Computed properties of KZnHgGaSe4 (I-4)

This crystal was derived from LiCd2GaSe4 (I-4) by replacing Li by K, then replacing Cd by Zn, then replacing 50% of the Zn by Hg in an ordered pattern.

Our DFT code relaxed the cell in HSE06, with our DFT code's soft PAW datasets, plane waves to 420 eV, Gaussian smearing of 0.02 eV, and energies, forces and stresses corrected to twice the k-points along each axis by r2SCAN's change. That geometry also served for G0W0@r2SCAN (VASP).

Computing times, on virtual CPUs of a shared AMD EPYC server
Method | k-points | One run
HSE06 (our DFT code) | 4×4×4 | 86 s on 2 CPUs
r2SCAN (our DFT code) | 6×6×6 | 1.9 min on 1 CPU
mBJ (VASP) | 6×6×6 | not given
TASK (VASP) | 6×6×6 | not given
M08-HX (VASP) | 4×4×4 | not given
G0W0@r2SCAN (VASP) | 3×3×3 | not given
evGW0@PBEsol (VASP) | 3×3×3 | not given
One run is the wall time to compute the 8-atom cell from scratch, at fixed geometry with those k-points, plus any analysis of its bands, orbitals and charges, which differs between methods. Semilocal runs correct the energies, forces and stresses of HSE06 (our DFT code) for a coarse k-mesh, and a single run's time leaves them out.

A machine-learned potential finds that this structure, once disturbed, distorts and gains at least 34 meV per atom. The G0W0@r2SCAN gap is rough, as its basis and k-mesh aren't fully converged. Spin-orbit coupling is left out of the properties listed below, though the crystal holds Hg.

The crystal is tetragonal (I-4). Its primitive cell in extended XYZ format, in Å:
8
Lattice="-2.9543 2.9543 6.5549 2.9543 -2.9543 6.5549 2.9543 2.9543 -6.5549" pbc="T T T"
K 0 0 0
Ga 0 2.954 3.277
Se -1.303 1.37 4.605
Se 1.37 1.303 8.504
Se 4.257 1.585 -1.949
Se 1.585 1.651 1.949
Hg 0 0 6.555
Zn 2.954 0 3.277

Property | Method and value
Band gap (eV) | HSE06 gives 1.14, G0W0@r2SCAN gives 1.28
Formation energy (eV/atom) | HSE06 gives −0.680
Volume per atom (Å³) | HSE06 gives 28.61

In HSE06 the gap is direct. The self-consistent evGW0@PBEsol in the program VASP gives a band gap of 1.12 eV. M08-HX typically makes a semiconductor's gap 2.1 eV too wide. The hybrid M08-HX in the program VASP disagrees on the band gap, giving 3.41 eV. BLYP+SOC in the program VASP disagrees on the band gap, giving 0.20 eV.

At 0 K, HSE06 finds no imaginary vibration at the zone centre, though PBEsol in our DFT code finds a vibration that is very soft or unstable.